Relaxed structures: TiFeO3

Biaxial strain was applied to TiFeO3 in the (100) plane. Positive strain is tensile. Indices refer to the conventional cell of the ordered crystal (Pnma). The atoms and the rest of the lattice relaxed, so that the only stress is the imposed one.

TiFeO3 (Pnma), -1% biaxial strain in the (100) plane, spin-polarized, not the ground state, relaxed in PBEsol (VASP):
{"group": "Pnma", "cell": {"a": 5.249, "b": 7.329, "c": 5.047}, "sites": [["Fe", "4c", 0.0539, 0.75, 0.0029], ["O", "4c", 0.0703, 0.25, 0.623], ["O", "8d", 0.177, 0.064, 0.1685], ["Ti", "4b", 0, 0, 0.5]]}

TiFeO3 (Pnma), +1% biaxial strain in the (100) plane, spin-polarized, not the ground state, relaxed in PBEsol (VASP):
{"group": "Pnma", "cell": {"a": 5.149, "b": 7.477, "c": 5.149}, "sites": [["Fe", "4c", 0.0433, 0.75, 0.0114], ["O", "4c", 0.0715, 0.25, 0.6161], ["O", "8d", 0.1739, 0.0628, 0.1688], ["Ti", "4b", 0, 0, 0.5]]}

TiFeO3 (Pnma), +2% biaxial strain in the (100) plane, spin-polarized, not the ground state, relaxed in PBEsol (VASP):
{"group": "Pnma", "cell": {"a": 5.101, "b": 7.551, "c": 5.2}, "sites": [["Fe", "4c", 0.0382, 0.75, 0.0143], ["O", "4c", 0.0721, 0.25, 0.6141], ["O", "8d", 0.1727, 0.0627, 0.1693], ["Ti", "4b", 0, 0, 0.5]]}

TiFeO3 (Pnma), +2% biaxial strain in the (100) plane, other dimensions held, spin-polarized, not the ground state, relaxed in PBEsol (VASP):
{"group": "Pnma", "cell": {"a": 5.199, "b": 7.551, "c": 5.2}, "sites": [["Fe", "4c", 0.0392, 0.75, 0.0136], ["O", "4c", 0.0732, 0.25, 0.6142], ["O", "8d", 0.1747, 0.062, 0.1689], ["Ti", "4b", 0, 0, 0.5]]}
